Relaxed structures: Na6FeS4

In Na6FeS4, one Fe atom in 4 was replaced by Cu, Sb or Bi. All runs used one cell of 44 atoms, in which the atoms and the lattice relaxed.

Na6FeS4 (P63mc), spin-polarized, relaxed in PBEsol:
{"group": "P6_3mc", "cell": {"a": 8.842, "c": 6.844}, "sites": [["Fe", "2b", "1/3", "2/3", 0.7129], ["Na", "6c", 0.0618, 0.5309, 0.3286], ["Na", "6c", 0.1464, 0.2928, 0.0014], ["S", "2b", "1/3", "2/3", 0.0511], ["S", "6c", 0.1898, 0.3797, 0.6064]]}

Na6FeS4 (P63mc), spin-polarized, relaxed in r2SCAN:
{"group": "P6_3mc", "cell": {"a": 8.89, "c": 6.881}, "sites": [["Fe", "2b", "1/3", "2/3", 0.7872], ["Na", "6c", 0.0623, 0.5311, 0.1705], ["Na", "6c", 0.1468, 0.2936, 0.4999], ["S", "2b", "1/3", "2/3", 0.4448], ["S", "6c", 0.1883, 0.3765, 0.8946]]}

Cu substituting for Fe in Na6FeS4 (P63mc), 1 in 4, spin-polarized, relaxed in PBEsol:
{"group": "P3m1", "cell": {"a": 8.842, "c": 13.669}, "sites": [["Cu", "1b", "1/3", "2/3", 0.3547], ["Fe", "1b", "1/3", "2/3", 0.8577], ["Fe", "1c", "2/3", "1/3", 0.1071], ["Fe", "1c", "2/3", "1/3", 0.6045], ["Na", "3d", 0.0663, 0.5331, 0.6619], ["Na", "3d", 0.0679, 0.534, 0.1715], ["Na", "3d", 0.1476, 0.2952, 0.007], ["Na", "3d", 0.1486, 0.2973, 0.4959], ["Na", "3d", 0.2854, 0.1427, 0.2508], ["Na", "3d", 0.2934, 0.1467, 0.7509], ["Na", "3d", 0.5228, 0.0456, 0.4088], ["Na", "3d", 0.5304, 0.0608, 0.9142], ["S", "1b", "1/3", "2/3", 0.0258], ["S", "1b", "1/3", "2/3", 0.5275], ["S", "1c", "2/3", "1/3", 0.2739], ["S", "1c", "2/3", "1/3", 0.7742], ["S", "3d", 0.1868, 0.3735, 0.3009], ["S", "3d", 0.1899, 0.3799, 0.8064], ["S", "3d", 0.3819, 0.1909, 0.5535], ["S", "3d", 0.3834, 0.1917, 0.0517]]}

Cu substituting for Fe in Na6FeS4 (P63mc), 1 in 4, spin-polarized, relaxed in r2SCAN:
{"group": "P3m1", "cell": {"a": 8.883, "c": 13.741}, "sites": [["Cu", "1b", "1/3", "2/3", 0.3552], ["Fe", "1b", "1/3", "2/3", 0.8576], ["Fe", "1c", "2/3", "1/3", 0.1074], ["Fe", "1c", "2/3", "1/3", 0.604], ["Na", "3d", 0.0667, 0.5333, 0.6624], ["Na", "3d", 0.0703, 0.5352, 0.1725], ["Na", "3d", 0.1481, 0.2963, 0.0064], ["Na", "3d", 0.1493, 0.2987, 0.4954], ["Na", "3d", 0.2861, 0.1431, 0.2503], ["Na", "3d", 0.2935, 0.1467, 0.7503], ["Na", "3d", 0.5219, 0.0438, 0.4085], ["Na", "3d", 0.5305, 0.0609, 0.9143], ["S", "1b", "1/3", "2/3", 0.0275], ["S", "1b", "1/3", "2/3", 0.5293], ["S", "1c", "2/3", "1/3", 0.2755], ["S", "1c", "2/3", "1/3", 0.7754], ["S", "3d", 0.1857, 0.3714, 0.3008], ["S", "3d", 0.1884, 0.3768, 0.806], ["S", "3d", 0.3794, 0.1897, 0.5531], ["S", "3d", 0.3812, 0.1906, 0.0513]]}

Sb substituting for Fe in Na6FeS4 (P63mc), 1 in 4, spin-polarized, relaxed in PBEsol:
{"group": "P3m1", "cell": {"a": 8.997, "c": 13.625}, "sites": [["Fe", "1b", "1/3", "2/3", 0.857], ["Fe", "1c", "2/3", "1/3", 0.1002], ["Fe", "1c", "2/3", "1/3", 0.6116], ["Na", "3d", 0.0451, 0.5226, 0.1533], ["Na", "3d", 0.0533, 0.5267, 0.6681], ["Na", "3d", 0.1391, 0.2782, 0.5097], ["Na", "3d", 0.1456, 0.2912, 0.9974], ["Na", "3d", 0.2933, 0.1467, 0.7566], ["Na", "3d", 0.3011, 0.1505, 0.2435], ["Na", "3d", 0.5306, 0.0612, 0.9124], ["Na", "3d", 0.5407, 0.0813, 0.421], ["S", "1b", "1/3", "2/3", 0.0307], ["S", "1b", "1/3", "2/3", 0.5242], ["S", "1c", "2/3", "1/3", 0.273], ["S", "1c", "2/3", "1/3", 0.7798], ["S", "3d", 0.169, 0.3381, 0.3086], ["S", "3d", 0.1914, 0.3828, 0.8008], ["S", "3d", 0.3804, 0.1902, 0.0481], ["S", "3d", 0.3815, 0.1908, 0.5574], ["Sb", "1b", "1/3", "2/3", 0.3391]]}

Sb substituting for Fe in Na6FeS4 (P63mc), 1 in 4, spin-polarized, relaxed in r2SCAN:
{"group": "P3m1", "cell": {"a": 9.038, "c": 13.681}, "sites": [["Fe", "1b", "1/3", "2/3", 0.8564], ["Fe", "1c", "2/3", "1/3", 0.1001], ["Fe", "1c", "2/3", "1/3", 0.6121], ["Na", "3d", 0.0439, 0.5219, 0.1532], ["Na", "3d", 0.053, 0.5265, 0.668], ["Na", "3d", 0.1387, 0.2773, 0.5098], ["Na", "3d", 0.146, 0.2919, 0.9959], ["Na", "3d", 0.2947, 0.1473, 0.7559], ["Na", "3d", 0.3015, 0.1508, 0.2444], ["Na", "3d", 0.531, 0.062, 0.9133], ["Na", "3d", 0.5401, 0.0802, 0.422], ["S", "1b", "1/3", "2/3", 0.0332], ["S", "1b", "1/3", "2/3", 0.5188], ["S", "1c", "2/3", "1/3", 0.2762], ["S", "1c", "2/3", "1/3", 0.7827], ["S", "3d", 0.1685, 0.337, 0.3106], ["S", "3d", 0.1895, 0.3791, 0.7989], ["S", "3d", 0.3753, 0.1877, 0.0483], ["S", "3d", 0.3781, 0.1891, 0.5569], ["Sb", "1b", "1/3", "2/3", 0.3356]]}

Bi substituting for Fe in Na6FeS4 (P63mc), 1 in 4, spin-polarized, relaxed in PBEsol:
{"group": "P3m1", "cell": {"a": 9.0, "c": 13.752}, "sites": [["Bi", "1b", "1/3", "2/3", 0.3517], ["Fe", "1b", "1/3", "2/3", 0.858], ["Fe", "1c", "2/3", "1/3", 0.1], ["Fe", "1c", "2/3", "1/3", 0.6111], ["Na", "3d", 0.0473, 0.5237, 0.1518], ["Na", "3d", 0.0532, 0.5266, 0.6717], ["Na", "3d", 0.1409, 0.2818, 0.508], ["Na", "3d", 0.1455, 0.2909, 0.9982], ["Na", "3d", 0.292, 0.146, 0.7556], ["Na", "3d", 0.3044, 0.1522, 0.2408], ["Na", "3d", 0.5311, 0.0622, 0.9122], ["Na", "3d", 0.5439, 0.0878, 0.4213], ["S", "1b", "1/3", "2/3", 0.0295], ["S", "1b", "1/3", "2/3", 0.5425], ["S", "1c", "2/3", "1/3", 0.2722], ["S", "1c", "2/3", "1/3", 0.7781], ["S", "3d", 0.1704, 0.3407, 0.3], ["S", "3d", 0.1908, 0.3815, 0.8037], ["S", "3d", 0.3809, 0.1905, 0.5567], ["S", "3d", 0.3818, 0.1909, 0.0476]]}

Bi substituting for Fe in Na6FeS4 (P63mc), 1 in 4, spin-polarized, relaxed in r2SCAN:
{"group": "P3m1", "cell": {"a": 9.041, "c": 13.816}, "sites": [["Bi", "1b", "1/3", "2/3", 0.3494], ["Fe", "1b", "1/3", "2/3", 0.8577], ["Fe", "1c", "2/3", "1/3", 0.1001], ["Fe", "1c", "2/3", "1/3", 0.6116], ["Na", "3d", 0.0454, 0.5227, 0.1512], ["Na", "3d", 0.0545, 0.5273, 0.6717], ["Na", "3d", 0.1405, 0.281, 0.5074], ["Na", "3d", 0.1457, 0.2914, 0.9968], ["Na", "3d", 0.2935, 0.1467, 0.7546], ["Na", "3d", 0.3051, 0.1525, 0.2415], ["Na", "3d", 0.5317, 0.0633, 0.913], ["Na", "3d", 0.5436, 0.0872, 0.4226], ["S", "1b", "1/3", "2/3", 0.0324], ["S", "1b", "1/3", "2/3", 0.5396], ["S", "1c", "2/3", "1/3", 0.2756], ["S", "1c", "2/3", "1/3", 0.781], ["S", "3d", 0.1697, 0.3394, 0.3015], ["S", "3d", 0.1889, 0.3778, 0.8024], ["S", "3d", 0.3768, 0.1884, 0.0478], ["S", "3d", 0.3771, 0.1885, 0.5559]]}
